Trigonal LiYbSe2 from first principles

LiYbSe2 was built from LiYbS2 (R-3m) by replacing S by Se.

The geometry is from PBEsol (VASP, 520 eV cutoff) under symmetry constraints. Values from the hybrid HSE06 (VASP) and r2SCAN (VASP) follow a separate relaxation.

Computing times, on virtual CPUs of a shared Intel Xeon server
Method | k-points | One run
PBEsol (VASP) | 8×8×8 | 36 s on 1 CPU
r2SCAN (VASP) | 8×8×8 | 81 s on 1 CPU
HSE06 (VASP) | 4×4×4 | 1.9 min on 4 CPUs
HSEsol (VASP) | 4×4×4 | 3.8 min on 2 CPUs
One run is the wall time to compute the 4-atom cell from scratch, at fixed geometry with those k-points, plus any analysis of its bands, orbitals and charges, which differs between methods. Semilocal runs correct the energies, forces and stresses of HSE06 (VASP) and HSEsol (VASP) for a coarse k-mesh, and a single run's time leaves them out.

PBEsol: The 4f electrons are frozen in the core as in Yb3+, so there are no 4f levels or moments. HSE06: The 4f electrons are frozen in the core as in Yb3+, so there are no 4f levels or moments. r2SCAN: The 4f electrons are frozen in the core as in Yb3+, so there are no 4f levels or moments. The HSE06 k-mesh is coarse, which can put its gap about 0.05 eV off.

data_LiYbSe2
_symmetry_space_group_name_H-M 'R-3m'
_symmetry_Int_Tables_number 166
_cell_length_a 3.947
_cell_length_b 3.947
_cell_length_c 19.108
_cell_angle_alpha 90
_cell_angle_beta 90
_cell_angle_gamma 120
loop_
_atom_site_label
_atom_site_fract_x
_atom_site_fract_y
_atom_site_fract_z
Li1 0 0 0
Se1 0 0 0.2506
Yb1 0 0 0.5

Band gap (eV): PBEsol gives 1.46, HSE06 gives 2.48, r2SCAN gives 2.10
Formation energy (eV/atom): PBEsol gives −1.709, r2SCAN gives −1.971
Volume per atom (Å³): PBEsol gives 21.48, HSE06 gives 22.08, r2SCAN gives 22.16
Mean static permittivity: PBEsol gives 18.0

In PBEsol the valence edge is mainly Se p; the conduction edge is mainly Yb d. In ABINIT, PBEsol gives a band gap of 0.00 eV. WC in the program ABINIT disagrees on the band gap, giving 0.00 eV. The machine-learned potential MACE-MPA-0 has no result, as it relaxes the parent to another structure.

A sample of this composition has been made, with a cell that fits Fd-3m (Wang et al., 2023).

At 0 K, PBEsol finds no imaginary vibration at the zone centre, though BEEF-vdW in the program VASP finds it unstable, with imaginary vibration at the zone centre (down to 134i cm⁻¹).